Orthorhombic Hf2SiNb2N5 from first principles

This crystal was derived from Hf2TiNb2N5 (Immm; itself made from HfN by substitution) by replacing Ti by Si.

The geometry is from PBEsol (VASP, 520 eV cutoff) under symmetry constraints. Values from the machine-learned potential SevenNet-0 follow a separate relaxation.

Computing times, on virtual CPUs of a shared server
Method | k-points | One run
PBEsol (VASP) | 10×10×10 | 2.4 min on 4 CPUs
LAK (VASP) | 10×10×10 | 5.8 min on 8 CPUs
SevenNet-0 | n/a | under 1 s on 1 CPU
One run is the wall time to compute the 10-atom cell from scratch, at fixed geometry with those k-points, plus any analysis of its bands, orbitals and charges, which differs between methods.

A machine-learned potential finds that this structure, once disturbed, distorts and gains at least 28 meV per atom. The density of states is a broadened average over interpolated bands, and can be 20% or more from the value at the Fermi level itself.

data_Hf2SiNb2N5
_symmetry_space_group_name_H-M 'Immm'
_symmetry_Int_Tables_number 71
_cell_length_a 2.965
_cell_length_b 4.382
_cell_length_c 15.981
_cell_angle_alpha 90
_cell_angle_beta 90
_cell_angle_gamma 90
loop_
_atom_site_label
_atom_site_fract_x
_atom_site_fract_y
_atom_site_fract_z
N1 0 0.5 0.08
N2 0.5 0 0
N3 0.5 0 0.2054
Si1 0 0 0.5
Nb1 0 0 0.1029
Hf1 0 0 0.3038

At 0 K, SevenNet-0 finds it unstable, with imaginary vibration at the zone centre (down to 373i cm⁻¹).

Method | Formation energy (eV/atom) | Volume per atom (Å³) | Bulk modulus (GPa) | Density of states at E_F (states/eV per atom)
PBEsol | −1.241 | 10.38 | n/a | 0.36
SevenNet-0 | −1.009 | 10.65 | 180 | n/a

It has no band gap in PBEsol, and the states at the Fermi level are mainly Nb d and Hf d.